Crystal record: Y12Co6Pb (Im-3)

The starting structure is that of Y12Ni6Pb (Im-3), with Ni replaced by Co.

Method
VASP relaxed the atoms and the lattice in PBE, with PBE PAW potentials (Co, Y_sv, Pb_d), a 520 eV cutoff, Gaussian smearing of 0.1 eV and 4×4×4 k-points along the computed cell's own vectors. The spins are collinear and spin–orbit coupling is left out, so no moment has an orbital part. An atom's moment is the part within a sphere round it, so the atoms' moments needn't add up to the cell's.

Computing times, on virtual CPUs of a shared Intel Xeon server
Method | k-points | Work | Runs | Total CPU time
PBE (VASP) | 4×4×4 | 1 cell of 19 atoms, relaxed | 4 | 6.3 h
A total includes any relaxation, mostly from another method's geometry, and further runs for band edges, spin states, other properties or references, whose cells and meshes can differ.

The PBE formation energy is against the pure elements, each relaxed by the same method, and has no fitted corrections. In a test on known compounds, such values lay typically 0.05 eV per atom from measured enthalpies, and over 0.18 in one case of ten. It doesn't show whether the crystal is stable against other compounds.

Structure
The crystal is cubic (Im-3). Its 19-atom cell in POSCAR format:
Y12Co6Pb
1.0
-4.8551 4.8551 4.8551
4.8551 -4.8551 4.8551
4.8551 4.8551 -4.8551
Co Y Pb
6 12 1
Direct
0.888 0.388 0.5
0.388 0.5 0.888
0.612 0.5 0.112
0.112 0.612 0.5
0.5 0.888 0.388
0.5 0.112 0.612
0.4993 0.195 0.3044
0.805 0.3044 0.1094
0.1094 0.805 0.3044
0.805 0.6956 0.5007
0.195 0.3044 0.4993
0.6956 0.5007 0.805
0.8906 0.195 0.6956
0.3044 0.1094 0.805
0.6956 0.8906 0.195
0.195 0.6956 0.8906
0.3044 0.4993 0.195
0.5007 0.805 0.6956
0 0 0

Spin moments in μB, in the same order of atoms:
PBE: 0.00 0.00 0.00 0.00 0.00 0.00 0.00 0.00 0.00 0.00 0.00 0.00 0.00 0.00 0.00 0.00 0.00 0.00 0.00

Results
Net spin moment of the 19-atom cell: PBE gives 0.00 μB
Formation energy: PBE gives −0.272 eV/atom
Volume: PBE gives 24.09 Å³ per atom

In PBE the state given has no atom with a moment of 0.1 μB or more, and no gap or one of under 0.1 eV. Its spins started with sizes of 2.5 μB on Co. The crystal was first relaxed from a start with parallel spins, and two other patterns of signs were then tried at that geometry. Both ended with much the same moments as the first. An order that wasn't tried may lie lower. The relaxation kept the symmetry of the atoms and their starting spins. Any distortions of under 0.02 Å were then averaged out.